Crystal record: Pb3Hf2NbO9 (P4/mmm)

This crystal was modelled from Pb3Hf2TiO9 (P4/mmm; itself made from PbHfO3 by substitution) by replacing Ti by Nb.

VASP relaxed the cell in r2SCAN, with PBE PAW potentials (O, Nb_sv, Hf_pv, Pb_d), a 520 eV cutoff, Gaussian smearing of 0.1 eV. A copy was also relaxed with PBE (VASP) and the machine-learned potential SevenNet-l3i5.

Computing times, on virtual CPUs of a shared server
Method | k-points | One run
r2SCAN (VASP) | 7×7×3 | 2.5 min on 4 CPUs
PBE (VASP) | 7×7×3 | 5.1 min on 1 CPU
LAK (VASP) | 7×7×3 | 8 min on 2 CPUs
SevenNet-l3i5 | n/a | 1.2 s on 1 CPU
One run is the wall time to compute the 15-atom cell from scratch, at fixed geometry with those k-points, plus any analysis of its bands, orbitals and charges, which differs between methods.

A machine-learned potential finds that this structure, once disturbed, distorts and gains at least 18 meV per atom. The density of states is a broadened average over interpolated bands, and can be 20% or more from the value at the Fermi level itself. The orbitals' densities at the program's own Fermi level add up to more than the r2SCAN density of states. Two such values in three are over 10% too low, and some by half.

data_Pb3Hf2NbO9
_symmetry_space_group_name_H-M 'P4/mmm'
_symmetry_Int_Tables_number 123
_cell_length_a 4.1
_cell_length_b 4.1
_cell_length_c 12.302
_cell_angle_alpha 90
_cell_angle_beta 90
_cell_angle_gamma 90
loop_
_atom_site_label
_atom_site_fract_x
_atom_site_fract_y
_atom_site_fract_z
O1 0 0.5 0.1723
O2 0.5 0.5 0.3377
O3 0.5 0.5 0
O4 0 0.5 0.5
Nb1 0.5 0.5 0.5
Hf1 0.5 0.5 0.1677
Pb1 0 0 0.3314
Pb2 0 0 0

At 0 K, SevenNet-l3i5 finds it unstable, with imaginary vibration at the zone centre (down to 91i cm⁻¹).

Property | Method and value
Formation energy (eV/atom) | r2SCAN gives −2.614, PBE gives −2.367, SevenNet-l3i5 gives −2.342
Volume per atom (Å³) | r2SCAN gives 13.79, PBE gives 14.10, SevenNet-l3i5 gives 14.22
Density of states within 0.4 eV of E_F (states/eV per atom) | r2SCAN gives 0.21, PBE gives 0.21

It has no band gap in r2SCAN, and the states at the Fermi level are mainly Nb d and Pb p.